Crystal record: W2Cr3Mo (Amm2)

W2Cr3Mo was built from WCr2 (I4/mmm) by replacing 25% of the Cr by Mo in an ordered pattern.

Method
The geometry is from r2SCAN (our DFT code, 500 eV cutoff) under symmetry constraints. Values from the hybrid HSE06 (our DFT code) and PBEsol (our DFT code) follow a separate relaxation.

Computing times, on virtual CPUs of a shared AMD EPYC server
Method | k-points | One run
r2SCAN (our DFT code) | 9×10×10 | 1.8 min on 1 CPU
PBEsol (our DFT code) | 9×10×10 | 50 s on 1 CPU
revTPSS (VASP) | 9×10×10 | not given
HSE06 (our DFT code) | 7×8×8 | 62 s on 4 CPUs
RPA@r2SCAN (VASP) | n/a | not given
One run is the wall time to compute the 6-atom cell from scratch, at fixed geometry with those k-points, plus any analysis of its bands, orbitals and charges, which differs between methods. The RPA's time for a cell covers about twenty starts of its program, on the primitive cell and several k-meshes, which count as one run.

The properties listed below are for a state with no moment on Cr. HSE06 tends to make a metal's bands too wide and its moments too large, so a GGA is often nearer to measurement. The density of states is a broadened average over interpolated bands, and can be 20% or more from the value at the Fermi level itself. A review of the runs doubts the formation energy from r2SCAN (our DFT code) and HSE06 (our DFT code), as the reference from which the result counts may be unsound.

Properties
Property | r2SCAN | HSE06 | PBEsol
Formation energy (eV/atom) | 0.210 | 0.586 | 0.082
Volume per atom (Å³) | 13.69 | 13.55 | 13.47
Bulk modulus (GPa) | n/a | n/a | 289
Density of states within 0.4 eV of E_F (states/eV per atom) | 0.63 | 0.45 | 0.72
Shear modulus (GPa) | n/a | n/a | 127
Debye temperature from elasticity (K) | n/a | n/a | 442

It has no band gap in r2SCAN, and the states at the Fermi level are mainly Cr d and W d. It has none in HSE06 either.

Stability
At 0 K, r2SCAN finds no imaginary vibration at the zone centre. In r2SCAN it is unstable against its elements. The RPA's numerical error is about 5 meV per atom in a crystal with a clear gap and 15 in one without, or at times three times that, so it doesn't resolve smaller differences. Its formation energies count from magnetic elements whose own energies can be 0.1 to 0.2 eV per atom off. Between two structures, the frozen 4f shell of W can add up to 5 meV per atom for each 1% by which their volumes differ. In RPA@r2SCAN (VASP), at the r2SCAN geometry, this crystal's formation energy from the elements is 0.074 eV/atom, and its energy of mixing from WCr2 and WMo2 in the I4/mmm structure is 15.7 meV/atom.

Structure
data_W2Cr3Mo
_symmetry_space_group_name_H-M 'Amm2'
_symmetry_Int_Tables_number 38
_cell_length_a 4.258
_cell_length_b 4.267
_cell_length_c 9.043
_cell_angle_alpha 90
_cell_angle_beta 90
_cell_angle_gamma 90
loop_
_atom_site_label
_atom_site_fract_x
_atom_site_fract_y
_atom_site_fract_z
Mo1 0 0 0.3271
Cr1 0.5 0 0.8301
Cr2 0.5 0 0.1695
Cr3 0 0 0.6681
W1 0 0 0.0009
W2 0.5 0 0.5042